Relaxed structures: TaNb2W4Cr

In TaNb2W4Cr, a fraction x of the Nb atoms was replaced by Ti. Every composition used one cell of 16 atoms with 4 of these sites, and the atoms and the lattice relaxed.

TaNb2W4Cr (C2/m), relaxed in r2SCAN:
{"group": "C2/m", "cell": {"a": 7.788, "b": 4.507, "c": 7.767, "beta": 109.51}, "sites": [["Cr", "2d", 0, 0.5, 0.5], ["Nb", "4i", 0.1216, 0.5, 0.8648], ["Ta", "2a", 0, 0, 0], ["W", "4i", 0.1278, 0, 0.3831], ["W", "4i", 0.2473, 0, 0.7422]]}

TaNb2W4Cr (C2/m), relaxed in PBEsol:
{"group": "C2/m", "cell": {"a": 7.738, "b": 4.479, "c": 7.725, "beta": 109.47}, "sites": [["Cr", "2d", 0, 0.5, 0.5], ["Nb", "4i", 0.1218, 0.5, 0.8655], ["Ta", "2a", 0, 0, 0], ["W", "4i", 0.1276, 0, 0.3826], ["W", "4i", 0.2474, 0, 0.7425]]}

Ta2TiNb3W8Cr2 (Pm), relaxed in PBEsol:
{"group": "Pm", "cell": {"a": 7.709, "b": 4.465, "c": 7.723, "beta": 109.52}, "sites": [["Cr", "1a", 0.4994, 0, 0.5003], ["Cr", "1b", 0.5004, 0.5, 0.9996], ["Nb", "1a", 0.132, 0, 0.376], ["Nb", "1a", 0.8653, 0, 0.622], ["Nb", "1b", 0.134, 0.5, 0.8794], ["Ta", "1a", 0.9992, 0, 0.0002], ["Ta", "1b", 0.0003, 0.5, 0.4997], ["Ti", "1b", 0.8627, 0.5, 0.1207], ["W", "1a", 0.2575, 0, 0.7525], ["W", "1a", 0.3836, 0, 0.1285], ["W", "1a", 0.6197, 0, 0.8752], ["W", "1a", 0.7432, 0, 0.2477], ["W", "1b", 0.2578, 0.5, 0.2528], ["W", "1b", 0.3834, 0.5, 0.6274], ["W", "1b", 0.6188, 0.5, 0.3707], ["W", "1b", 0.7427, 0.5, 0.7475]]}

TaTiNbW4Cr (Cm), relaxed in r2SCAN:
{"group": "Cm", "cell": {"a": 7.786, "b": 4.491, "c": 7.7, "beta": 109.64}, "sites": [["Cr", "2a", 0.4997, 0, 0.4992], ["Nb", "2a", 0.3771, 0, 0.1314], ["Ta", "2a", 0.0002, 0, 0.0001], ["Ti", "2a", 0.1204, 0.5, 0.8611], ["W", "2a", 0.1283, 0, 0.3849], ["W", "2a", 0.248, 0, 0.7441], ["W", "2a", 0.2524, 0.5, 0.2576], ["W", "2a", 0.3738, 0.5, 0.6216]]}

TaTiNbW4Cr (Cm), relaxed in PBEsol:
{"group": "Cm", "cell": {"a": 7.72, "b": 4.456, "c": 7.676, "beta": 109.6}, "sites": [["Cr", "2a", 0.0001, 0.5, 0.5005], ["Nb", "2a", 0.123, 0.5, 0.8689], ["Ta", "2a", 0, 0, 0.0003], ["Ti", "2a", 0.3792, 0, 0.1378], ["W", "2a", 0.1262, 0, 0.3785], ["W", "2a", 0.2476, 0, 0.7425], ["W", "2a", 0.252, 0.5, 0.2561], ["W", "2a", 0.3718, 0.5, 0.6156]]}

Ta2Ti3NbW8Cr2 (Pm), relaxed in PBEsol:
{"group": "Pm", "cell": {"a": 7.649, "b": 4.445, "c": 7.714, "beta": 109.62}, "sites": [["Cr", "1a", 0.4996, 0, 0.5009], ["Cr", "1b", 0.4997, 0.5, 0.9989], ["Nb", "1b", 0.1304, 0.5, 0.8766], ["Ta", "1a", 0.9994, 0, 0.0006], ["Ta", "1b", 0.0005, 0.5, 0.4995], ["Ti", "1a", 0.1332, 0, 0.3778], ["Ti", "1a", 0.8626, 0, 0.6189], ["Ti", "1b", 0.8664, 0.5, 0.1242], ["W", "1a", 0.2566, 0, 0.7522], ["W", "1a", 0.3832, 0, 0.13], ["W", "1a", 0.6206, 0, 0.8741], ["W", "1a", 0.7441, 0, 0.2479], ["W", "1b", 0.2565, 0.5, 0.2519], ["W", "1b", 0.3817, 0.5, 0.625], ["W", "1b", 0.6211, 0.5, 0.3731], ["W", "1b", 0.7446, 0.5, 0.7484]]}

TaTi2W4Cr (C2/m), relaxed in r2SCAN:
{"group": "C2/m", "cell": {"a": 7.768, "b": 4.472, "c": 7.649, "beta": 109.82}, "sites": [["Cr", "2d", 0, 0.5, 0.5], ["Ta", "2a", 0, 0, 0], ["Ti", "4i", 0.1226, 0.5, 0.8672], ["W", "4i", 0.1265, 0, 0.3802], ["W", "4i", 0.2486, 0, 0.7448]]}

TaTi2W4Cr (C2/m), relaxed in PBEsol:
{"group": "C2/m", "cell": {"a": 7.705, "b": 4.435, "c": 7.624, "beta": 109.71}, "sites": [["Cr", "2d", 0, 0.5, 0.5], ["Ta", "2a", 0, 0, 0], ["Ti", "4i", 0.1228, 0.5, 0.8678], ["W", "4i", 0.1264, 0, 0.38], ["W", "4i", 0.2485, 0, 0.7447]]}
